MgNiO2 (Pmmm)

The starting structure is a calculated one from the Open Quantum Materials Database.

The geometry is from HSE06 (our DFT code, 420 eV cutoff) under symmetry constraints. Single-point runs followed with PBEsol+SOC (VASP) and LDA+U (VASP; U = 5.3 eV on Ni d, U = 5 eV on Zn d). Values from r2SCAN (our DFT code) follow a separate relaxation.

Computing times, on virtual CPUs of a shared AMD EPYC server
Method | k-points | One run
HSE06 (our DFT code) | 11×7×7 | 67 s on 8 CPUs
HSE06 (VASP) | 5×3×3 | not given
r2SCAN (our DFT code) | 12×7×7 | 81 s on 1 CPU
PBEsol+SOC (VASP) | 12×7×7 | not given
LDA+U (VASP) | 12×7×7 | not given
TASK (VASP) | 12×7×7 | not given
r2SCAN (our DFT code, second run) | 12×7×7 | 42 s on 1 CPU
CAM-B3LYP (VASP) | 7×4×4 | not given
HSE06+BSE (VASP) | 9×5×5 | not given
PBEsol+DMFT (w2dynamics) | 22×22×16 | not given
One run is the wall time to compute the 8-atom cell from scratch, at fixed geometry with those k-points, plus any analysis of its bands, orbitals and charges, which differs between methods. Semilocal runs correct the energies, forces and stresses of HSE06 (VASP) for a coarse k-mesh, and a single run's time leaves them out. The time of a method with +BSE in its name includes its semilocal bands and screening, but not the run whose gap it borrows. DMFT's k-points and times are for primitive cells, which can have fewer atoms, and one run covers its bands and all the iterations of its loop.

To within 0.02 Å, the relaxed crystal has the higher symmetry P4/mmm. In a test of crystals so near a higher symmetry, about one in twenty had stopped over 1 meV per atom short of its minimum. Bulk MgNiO2 was computed with one antiparallel order, which can lower its symmetry. At its relaxed geometry under PBEsol, the parallel order ends about 265 meV per magnetic atom higher, and no other order was tried. That test may not hold for HSE06, which finds much larger moments.

Orthorhombic, Pmmm (No. 47), with a = 2.958 Å, b = 2.960 Å, c = 4.176 Å
O 1c (0, 0, 1/2), 1f (1/2, 1/2, 0)
Mg 1a (0, 0, 0)
Ni 1h (1/2, 1/2, 1/2)

Mg has 6 O at 2.09 Å; Ni has 6 O at 2.09 Å.

At 0 K, PBEsol in our DFT code finds no imaginary vibration at the zone centre.

Property | HSE06 | r2SCAN | PBEsol+SOC | LDA+U
Band gap (eV) | 4.74 | 2.46 | 0.74 | 2.78
Formation energy (eV/atom) | −2.163 | −2.092 | n/a | n/a
Volume per atom (Å³) | 9.14 | 9.11 | n/a | n/a
Harmonic-mean electron mass (m_e) | 1.078 | 1.156 | n/a | 1.189
Harmonic-mean hole mass (m_e) | n/a | n/a | n/a | 1.04

In HSE06 the gap is indirect. CAM-B3LYP typically makes a semiconductor's gap 2.5 eV too wide. The hybrid CAM-B3LYP in the program VASP disagrees on the band gap, giving 7.82 eV. Dynamical mean-field theory (PBEsol+DMFT in w2dynamics; U = 8.9 eV and J = 0.93 eV on Ni d; a static U of 8 eV on O p) describes the paramagnet at 600 K. Such results depend on U and J, and a gap is typically 0.6 eV off. The paramagnet is an insulator, whose gap is set by a wide band with few states. It has a gap of about 4.5 eV and unscreened d moments of up to 1.9 μB. Excitons were added by the Bethe-Salpeter equation (HSE06+BSE, in VASP), on r2SCAN bands moved rigidly to the gap of HSE06. In tests, such excitons' binding energies lay 10 to 90% above those of published calculations. The ions are held still. In a polar crystal their screening weakens the real binding, at times severalfold if it is well under 1 eV. In a magnet the binding energy is rough, and excitons that flip a spin are left out. In HSE06+BSE, the lowest direct exciton's binding energy is 3.36 eV. The binding energy counts from the smallest direct gap, and that exciton is dark or weak.